Relaxed structures: Co2AlSi

In Co2AlSi, the spins of the Co atoms were started parallel, alternating in sign from one plane of Co to the next, or absent. Indices refer to the conventional cell of the ordered crystal (Fm-3m). The atoms, the lattice and the sizes of the moments relaxed in each state.

Co2AlSi (Fm-3m), spins ferromagnetic, relaxed in rVV10 (our DFT code):
{"group": "Fm-3m", "cell": {"a": 5.635}, "sites": [["Al", "4a", 0, 0, 0], ["Co", "8c", 0.25, 0.25, 0.25], ["Si", "4b", 0, 0, 0.5]]}

Co2AlSi (Fm-3m), spins ferromagnetic, relaxed in r2SCAN (our DFT code):
{"group": "Fm-3m", "cell": {"a": 5.57}, "sites": [["Al", "4a", 0, 0, 0], ["Co", "8c", 0.25, 0.25, 0.25], ["Si", "4b", 0, 0, 0.5]]}

Co2AlSi (Fm-3m), spins ferromagnetic, relaxed in OFR2 (VASP):
{"group": "Fm-3m", "cell": {"a": 5.555}, "sites": [["Al", "4a", 0, 0, 0], ["Co", "8c", 0.25, 0.25, 0.25], ["Si", "4b", 0, 0, 0.5]]}

Co2AlSi (Fm-3m), spins ferromagnetic, relaxed in HSEsol (our DFT code):
{"group": "Fm-3m", "cell": {"a": 5.526}, "sites": [["Al", "4a", 0, 0, 0], ["Co", "8c", 0.25, 0.25, 0.25], ["Si", "4b", 0, 0, 0.5]]}

Co2AlSi (Fm-3m), spins ferromagnetic, relaxed in HSE06 (our DFT code):
{"group": "Fm-3m", "cell": {"a": 5.568}, "sites": [["Al", "4a", 0, 0, 0], ["Co", "8c", 0.25, 0.25, 0.25], ["Si", "4b", 0, 0, 0.5]]}

Co2AlSi (Fm-3m), spins ferromagnetic, relaxed in LDA (SIESTA):
{"group": "Fm-3m", "cell": {"a": 5.515}, "sites": [["Al", "4a", 0, 0, 0], ["Co", "8c", 0.25, 0.25, 0.25], ["Si", "4b", 0, 0, 0.5]]}

Co2AlSi (started in Fm-3m), spins alternating (001) planes, relaxed in PBEsol (Quantum ESPRESSO):
{"group": "I4/mmm", "cell": {"a": 3.805, "c": 5.918}, "sites": [["Al", "2a", 0, 0, 0], ["Co", "4d", 0, 0.5, 0.25], ["Si", "2b", 0, 0, 0.5]]}

Co2AlSi (started in Fm-3m), spins alternating (001) planes, relaxed in rVV10 (our DFT code):
{"group": "I4/mmm", "cell": {"a": 3.873, "c": 5.94}, "sites": [["Al", "2a", 0, 0, 0], ["Co", "4d", 0, 0.5, 0.25], ["Si", "2b", 0, 0, 0.5]]}

Co2AlSi (started in Fm-3m), spins alternating (001) planes, relaxed in r2SCAN (our DFT code):
{"group": "I4/mmm", "cell": {"a": 3.978, "c": 5.475}, "sites": [["Al", "2a", 0, 0, 0], ["Co", "4d", 0, 0.5, 0.25], ["Si", "2b", 0, 0, 0.5]]}

Co2AlSi (started in Fm-3m), spins alternating (001) planes, relaxed in HSEsol (our DFT code):
{"group": "I4/mmm", "cell": {"a": 3.972, "c": 5.383}, "sites": [["Al", "2a", 0, 0, 0], ["Co", "4d", 0, 0.5, 0.25], ["Si", "2b", 0, 0, 0.5]]}

Co2AlSi (started in Fm-3m), spins alternating (001) planes, relaxed in HSE06 (our DFT code):
{"group": "I4/mmm", "cell": {"a": 4.007, "c": 5.422}, "sites": [["Al", "2a", 0, 0, 0], ["Co", "4d", 0, 0.5, 0.25], ["Si", "2b", 0, 0, 0.5]]}

Co2AlSi (started in Fm-3m), spins alternating (110) planes, relaxed in PBEsol (Quantum ESPRESSO):
{"group": "I4/mmm", "cell": {"a": 3.929, "c": 5.544}, "sites": [["Al", "2a", 0, 0, 0], ["Co", "4d", 0, 0.5, 0.25], ["Si", "2b", 0, 0, 0.5]]}

Co2AlSi (Fm-3m), spins alternating (111) planes, relaxed in PBEsol (Quantum ESPRESSO):
{"group": "Fm-3m", "cell": {"a": 5.553}, "sites": [["Al", "4a", 0, 0, 0], ["Co", "8c", 0.25, 0.25, 0.25], ["Si", "4b", 0, 0, 0.5]]}

Co2AlSi (Fm-3m), spins alternating (111) planes, relaxed in OFR2 (VASP):
{"group": "Fm-3m", "cell": {"a": 5.543}, "sites": [["Al", "4a", 0, 0, 0], ["Co", "8c", 0.25, 0.25, 0.25], ["Si", "4b", 0, 0, 0.5]]}

Co2AlSi (Fm-3m), no spin, relaxed in PBEsol (Quantum ESPRESSO):
{"group": "Fm-3m", "cell": {"a": 5.553}, "sites": [["Al", "4a", 0, 0, 0], ["Co", "8c", 0.25, 0.25, 0.25], ["Si", "4b", 0, 0, 0.5]]}

Co2AlSi (Fm-3m), no spin, relaxed in rVV10 (our DFT code):
{"group": "Fm-3m", "cell": {"a": 5.625}, "sites": [["Al", "4a", 0, 0, 0], ["Co", "8c", 0.25, 0.25, 0.25], ["Si", "4b", 0, 0, 0.5]]}

Co2AlSi (Fm-3m), no spin, relaxed in r2SCAN (our DFT code):
{"group": "Fm-3m", "cell": {"a": 5.551}, "sites": [["Al", "4a", 0, 0, 0], ["Co", "8c", 0.25, 0.25, 0.25], ["Si", "4b", 0, 0, 0.5]]}

Co2AlSi (Fm-3m), no spin, relaxed in OFR2 (VASP):
{"group": "Fm-3m", "cell": {"a": 5.543}, "sites": [["Al", "4a", 0, 0, 0], ["Co", "8c", 0.25, 0.25, 0.25], ["Si", "4b", 0, 0, 0.5]]}

Co2AlSi (Fm-3m), no spin, relaxed in HSEsol (our DFT code):
{"group": "Fm-3m", "cell": {"a": 5.487}, "sites": [["Al", "4a", 0, 0, 0], ["Co", "8c", 0.25, 0.25, 0.25], ["Si", "4b", 0, 0, 0.5]]}

Co2AlSi (Fm-3m), no spin, relaxed in HSE06 (our DFT code):
{"group": "Fm-3m", "cell": {"a": 5.524}, "sites": [["Al", "4a", 0, 0, 0], ["Co", "8c", 0.25, 0.25, 0.25], ["Si", "4b", 0, 0, 0.5]]}

Co2AlSi (Fm-3m), no spin, relaxed in LDA (SIESTA):
{"group": "Fm-3m", "cell": {"a": 5.511}, "sites": [["Al", "4a", 0, 0, 0], ["Co", "8c", 0.25, 0.25, 0.25], ["Si", "4b", 0, 0, 0.5]]}
